Relaxed structures: ZnSnO3

In ZnSnO3, a fraction x of the Sn atoms was replaced by Hf. Every composition used one cell of 10 atoms with 2 of these sites, and the atoms and the lattice relaxed.

ZnSnO3 (R-3), relaxed in WC (GPAW):
{"group": "R-3", "cell": {"a": 5.302, "c": 14.009}, "sites": [["O", "18f", 0.0068, 0.3049, 0.2513], ["Sn", "6c", 0, 0, 0.3509], ["Zn", "6c", 0, 0, 0.1352]]}

ZnSnO3 (R-3), relaxed in r2SCAN-L (VASP):
{"group": "R-3", "cell": {"a": 5.331, "c": 14.11}, "sites": [["O", "18f", 0.0074, 0.3056, 0.2517], ["Sn", "6c", 0, 0, 0.3505], ["Zn", "6c", 0, 0, 0.1344]]}

ZnSnO3 (R-3), relaxed in PBEsol0 (our DFT code):
{"group": "R-3", "cell": {"a": 5.251, "c": 13.941}, "sites": [["O", "18f", 0.0077, 0.306, 0.2521], ["Sn", "6c", 0, 0, 0.3504], ["Zn", "6c", 0, 0, 0.1356]]}

Zn2HfSnO6 (R3), relaxed in r2SCAN (our DFT code):
{"group": "R3", "cell": {"a": 5.312, "c": 14.084}, "sites": [["Hf", "3a", 0, 0, 0.6456], ["O", "9b", 0.0036, 0.7003, 0.2526], ["O", "9b", 0.035, 0.3604, 0.4155], ["Sn", "3a", 0, 0, 0.352], ["Zn", "3a", 0, 0, 0.1364], ["Zn", "3a", 0, 0, 0.8616]]}

Zn2HfSnO6 (R3), relaxed in PBEsol (our DFT code):
{"group": "R3", "cell": {"a": 5.311, "c": 14.048}, "sites": [["Hf", "3a", 0, 0, 0.6453], ["O", "9b", 0.0039, 0.7003, 0.2521], ["O", "9b", 0.0354, 0.3627, 0.4158], ["Sn", "3a", 0, 0, 0.3526], ["Zn", "3a", 0, 0, 0.1367], ["Zn", "3a", 0, 0, 0.8619]]}

Zn2HfSnO6 (R3), relaxed in WC (GPAW):
{"group": "R3", "cell": {"a": 5.311, "c": 14.036}, "sites": [["Hf", "3a", 0, 0, 0.6456], ["O", "9b", 0.0032, 0.7007, 0.2519], ["O", "9b", 0.0352, 0.3619, 0.4157], ["Sn", "3a", 0, 0, 0.3525], ["Zn", "3a", 0, 0, 0.1369], ["Zn", "3a", 0, 0, 0.862]]}

Zn2HfSnO6 (R3), relaxed in r2SCAN-L (VASP):
{"group": "R3", "cell": {"a": 5.333, "c": 14.122}, "sites": [["Hf", "3a", 0, 0, 0.3532], ["O", "9b", 0.0071, 0.3049, 0.2517], ["O", "9b", 0.0342, 0.6733, 0.4143], ["Sn", "3a", 0, 0, 0.6483], ["Zn", "3a", 0, 0, 0.1361], ["Zn", "3a", 0, 0, 0.8647]]}

Zn2HfSnO6 (R3), relaxed in r2SCAN+D3(BJ)-ATM (our DFT code):
{"group": "R3", "cell": {"a": 5.303, "c": 14.042}, "sites": [["Hf", "3a", 0, 0, 0.6454], ["O", "9b", 0.0033, 0.7003, 0.2525], ["O", "9b", 0.0351, 0.3606, 0.4157], ["Sn", "3a", 0, 0, 0.3522], ["Zn", "3a", 0, 0, 0.1365], ["Zn", "3a", 0, 0, 0.8615]]}

Zn2HfSnO6 (R3), relaxed in PBEsol0 (our DFT code):
{"group": "R3", "cell": {"a": 5.27, "c": 13.966}, "sites": [["Hf", "3a", 0, 0, 0.6456], ["O", "9b", 0.0027, 0.7009, 0.2526], ["O", "9b", 0.0353, 0.36, 0.4154], ["Sn", "3a", 0, 0, 0.352], ["Zn", "3a", 0, 0, 0.1368], ["Zn", "3a", 0, 0, 0.8615]]}

ZnHfO3 (R-3), relaxed in WC (GPAW):
{"group": "R-3", "cell": {"a": 5.334, "c": 13.967}, "sites": [["Hf", "6c", 0, 0, 0.3538], ["O", "18f", 0.0048, 0.3045, 0.2519], ["Zn", "6c", 0, 0, 0.1376]]}

ZnHfO3 (R-3), relaxed in r2SCAN+D3(BJ)-ATM (our DFT code):
{"group": "R-3", "cell": {"a": 5.326, "c": 13.997}, "sites": [["Hf", "6c", 0, 0, 0.3545], ["O", "18f", 0.0055, 0.7003, 0.252], ["Zn", "6c", 0, 0, 0.1379]]}

ZnHfO3 (R-3), relaxed in PBEsol0 (our DFT code):
{"group": "R-3", "cell": {"a": 5.301, "c": 13.913}, "sites": [["Hf", "6c", 0, 0, 0.3543], ["O", "18f", 0.0052, 0.7009, 0.2522], ["Zn", "6c", 0, 0, 0.138]]}
